Computed properties of KHTa2O6 (R3)

KHTa2O6 was built from LiHTa2O6 (R3; itself made from LiNbO3 by substitution) by replacing Li by K.

How was it computed?
We optimised the atoms and lattice with plane-wave PBE in VASP, keeping the symmetry. We then ran the hybrid PBE0@PBE (GPAW) on the result. For comparison we relaxed it with the machine-learned potential SevenNet-l3i5.

Computing times, on virtual CPUs of a shared server
Method | k-points | One run
PBE (VASP) | 6×6×6 | not given
PBE0@PBE (GPAW) | 3×3×3 | 3.2 min on 4 CPUs
SevenNet-l3i5 | n/a | under 1 s on 1 CPU
One run is the wall time to compute the 10-atom cell from scratch, at fixed geometry with those k-points, plus any analysis of its bands, orbitals and charges, which differs between methods.

The cell's proportions changed by 24% as it relaxed. A machine-learned potential finds that this structure, once disturbed, distorts and gains at least 219 meV per atom.

What does the calculation predict?
Method | Band gap (eV) | Formation energy (eV/atom) | Volume per atom (Å³)
PBE | 3.76 | −2.248 | 14.87
PBE0@PBE | 6.21 | n/a | n/a
SevenNet-l3i5 | n/a | −2.243 | 14.84

In PBE the gap is nearly direct; the valence edge is mainly O p; the conduction edge is mainly Ta d.

What is known of its stability?
At 0 K, SevenNet-l3i5 finds it unstable, with imaginary vibration at the zone centre (down to 1476i cm⁻¹).

Where are the atoms?
The crystal is trigonal (R3). Its primitive cell in JSON:
{"lattice_angstrom": [[2.5971, 1.4994, 6.3652], [-2.5971, 1.4994, 6.3652], [0.0, -2.9989, 6.3652]], "species": ["H", "K", "O", "O", "O", "O", "O", "O", "Ta", "Ta"], "fractional": [[0.5661, 0.5661, 0.5661], [0.3582, 0.3582, 0.3582], [0.0578, 0.4626, 0.8372], [0.8372, 0.0578, 0.4626], [0.4626, 0.8372, 0.0578], [0.8794, 0.5644, 0.2536], [0.2536, 0.8794, 0.5644], [0.5644, 0.2536, 0.8794], [0.8527, 0.8527, 0.8527], [0.1681, 0.1681, 0.1681]]}